Relaxed structures: CdMnS2

Films of CdMnS2 with (100) faces were cut to different thicknesses. Each has the bulk's composition, and bare surfaces. Indices refer to the conventional cell of the ordered crystal (Pmn21). The in-plane lattice was held at the bulk's, and all atoms relaxed.

The (100) surface of CdMnS2 (Pmn21), 4.1 Å film, spin-polarized, relaxed in PBE (Quantum ESPRESSO):
8
Lattice="7.0647 0 0 0 6.641 0 0 0 15.047" pbc="T T F"
S 6.457 4.179 6.298
S 3.993 1.032 6.434
Mn 4.497 3.22 7.134
Cd 6.062 6.485 7.14
Cd 1.003 3.165 7.907
Mn 2.567 6.54 7.913
S 3.072 4.352 8.613
S 0.608 0.858 8.749

The (100) surface of CdMnS2 (Pmn21), 6.1 Å film, spin-polarized, relaxed in PBE (Quantum ESPRESSO):
12
Lattice="7.0647 0 0 0 6.641 0 0 0 17.0939" pbc="T T F"
S 6.532 4.078 6.332
S 3.909 0.965 6.476
Cd 6.074 6.46 6.813
Mn 4.443 3.205 6.877
Mn 2.951 0.155 8.547
S 0.623 0.815 8.547
Cd 0.606 3.423 8.547
S 3.077 4.296 8.547
Mn 4.443 3.205 10.216
Cd 6.074 6.46 10.281
S 3.909 0.965 10.618
S 6.532 4.078 10.762

The (100) surface of CdMnS2 (Pmn21), 8.2 Å film, spin-polarized, relaxed in PBE (Quantum ESPRESSO):
16
Lattice="7.0647 0 0 0 6.641 0 0 0 19.1409" pbc="T T F"
S 6.493 4.075 6.273
S 3.934 0.953 6.487
Cd 6.065 6.421 6.927
Mn 4.48 3.165 7.018
Cd 0.645 3.382 8.382
Mn 2.936 0.109 8.485
S 0.633 0.801 8.591
S 3.059 4.285 8.597
S 4.006 0.964 10.544
S 6.431 4.122 10.55
Mn 4.128 3.429 10.656
Cd 6.42 0.062 10.759
Mn 2.585 6.486 12.123
Cd 0.999 3.1 12.214
S 3.131 4.273 12.654
S 0.572 0.754 12.868
